Relaxed structures: Sc3As2Se

A uniaxial stress strained Sc3As2Se along [11-20]. Positive strain is tensile. Indices refer to the conventional cell of the ordered crystal (P-3m1). On the cubic axes of the simpler crystal in which Se and As aren't told apart, [11-20] is of the type <110>. The atoms and the rest of the lattice relaxed, so that the only stress is the imposed one.

Sc3As2Se (P-3m1), relaxed in PBEsol (GPAW):
{"group": "P-3m1", "cell": {"a": 3.827, "c": 9.373}, "sites": [["As", "2d", "1/3", "2/3", 0.834], ["Sc", "1a", 0, 0, 0], ["Sc", "2d", "1/3", "2/3", 0.3227], ["Se", "1b", 0, 0, 0.5]]}

Sc3As2Se (P-3m1), relaxed in LDA (VASP):
{"group": "P-3m1", "cell": {"a": 3.794, "c": 9.291}, "sites": [["As", "2d", "1/3", "2/3", 0.834], ["Sc", "1a", 0, 0, 0], ["Sc", "2d", "1/3", "2/3", 0.3234], ["Se", "1b", 0, 0, 0.5]]}

Sc3As2Se (P-3m1), relaxed in SCAN (VASP):
{"group": "P-3m1", "cell": {"a": 3.872, "c": 9.467}, "sites": [["As", "2d", "1/3", "2/3", 0.8338], ["Sc", "1a", 0, 0, 0], ["Sc", "2d", "1/3", "2/3", 0.3201], ["Se", "1b", 0, 0, 0.5]]}

Sc3As2Se (P-3m1), +0.5% uniaxial strain along [11-20], relaxed in r2SCAN (VASP):
{"group": "C2/m", "cell": {"a": 6.705, "b": 3.894, "c": 9.493, "beta": 90.08}, "sites": [["As", "4i", 0.1666, 0.5, 0.1663], ["Sc", "2a", 0, 0, 0], ["Sc", "4i", 0.1669, 0.5, 0.6793], ["Se", "2c", 0, 0, 0.5]]}

Sc3As2Se (P-3m1), +0.5% uniaxial strain along [11-20], relaxed in PBEsol (GPAW):
{"group": "C2/m", "cell": {"a": 6.621, "b": 3.846, "c": 9.358, "beta": 90.1}, "sites": [["As", "4i", 0.1666, 0.5, 0.166], ["Sc", "2a", 0, 0, 0], ["Sc", "4i", 0.1669, 0.5, 0.6774], ["Se", "2c", 0, 0, 0.5]]}

Sc3As2Se (P-3m1), +1% uniaxial strain along [11-20], relaxed in r2SCAN (VASP):
{"group": "C2/m", "cell": {"a": 6.699, "b": 3.914, "c": 9.479, "beta": 90.15}, "sites": [["As", "4i", 0.1666, 0.5, 0.1663], ["Sc", "2a", 0, 0, 0], ["Sc", "4i", 0.167, 0.5, 0.6793], ["Se", "2c", 0, 0, 0.5]]}

Sc3As2Se (P-3m1), +1% uniaxial strain along [11-20], relaxed in PBEsol (GPAW):
{"group": "C2/m", "cell": {"a": 6.614, "b": 3.865, "c": 9.343, "beta": 90.19}, "sites": [["As", "4i", 0.1666, 0.5, 0.166], ["Sc", "2a", 0, 0, 0], ["Sc", "4i", 0.1671, 0.5, 0.6775], ["Se", "2c", 0, 0, 0.5]]}

Sc3As2Se (P-3m1), +1.5% uniaxial strain along [11-20], relaxed in r2SCAN (VASP):
{"group": "C2/m", "cell": {"a": 6.692, "b": 3.933, "c": 9.466, "beta": 90.22}, "sites": [["As", "4i", 0.1666, 0.5, 0.1663], ["Sc", "2a", 0, 0, 0], ["Sc", "4i", 0.1673, 0.5, 0.6794], ["Se", "2c", 0, 0, 0.5]]}

Sc3As2Se (P-3m1), +1.5% uniaxial strain along [11-20], relaxed in PBEsol (GPAW):
{"group": "C2/m", "cell": {"a": 6.608, "b": 3.884, "c": 9.328, "beta": 90.29}, "sites": [["As", "4i", 0.1666, 0.5, 0.1661], ["Sc", "2a", 0, 0, 0], ["Sc", "4i", 0.1673, 0.5, 0.6775], ["Se", "2c", 0, 0, 0.5]]}

Sc3As2Se (P-3m1), +1.5% uniaxial strain along [11-20], relaxed in LDA (VASP):
{"group": "C2/m", "cell": {"a": 6.552, "b": 3.851, "c": 9.246, "beta": 90.3}, "sites": [["As", "4i", 0.1666, 0.5, 0.166], ["Sc", "2a", 0, 0, 0], ["Sc", "4i", 0.1672, 0.5, 0.6768], ["Se", "2c", 0, 0, 0.5]]}

Sc3As2Se (P-3m1), +1.5% uniaxial strain along [11-20], relaxed in SCAN (VASP):
{"group": "C2/m", "cell": {"a": 6.684, "b": 3.929, "c": 9.434, "beta": 90.24}, "sites": [["As", "4i", 0.1671, 0.5, 0.1663], ["Sc", "2a", 0, 0, 0], ["Sc", "4i", 0.1662, 0.5, 0.68], ["Se", "2c", 0, 0, 0.5]]}

Sc3As2Se (P-3m1), +1.5% uniaxial strain along [11-20], other dimensions held, relaxed in r2SCAN (VASP):
{"group": "C2/m", "cell": {"a": 6.712, "b": 3.933, "c": 9.506, "beta": 90.0}, "sites": [["As", "4i", 0.1665, 0.5, 0.1663], ["Sc", "2a", 0, 0, 0], ["Sc", "4i", 0.1674, 0.5, 0.6797], ["Se", "2c", 0, 0, 0.5]]}

Sc3As2Se (P-3m1), +1.5% uniaxial strain along [11-20], other dimensions held, relaxed in PBEsol (GPAW):
{"group": "C2/m", "cell": {"a": 6.628, "b": 3.884, "c": 9.373, "beta": 90.0}, "sites": [["As", "4i", 0.1665, 0.5, 0.166], ["Sc", "2a", 0, 0, 0], ["Sc", "4i", 0.1675, 0.5, 0.6779], ["Se", "2c", 0, 0, 0.5]]}
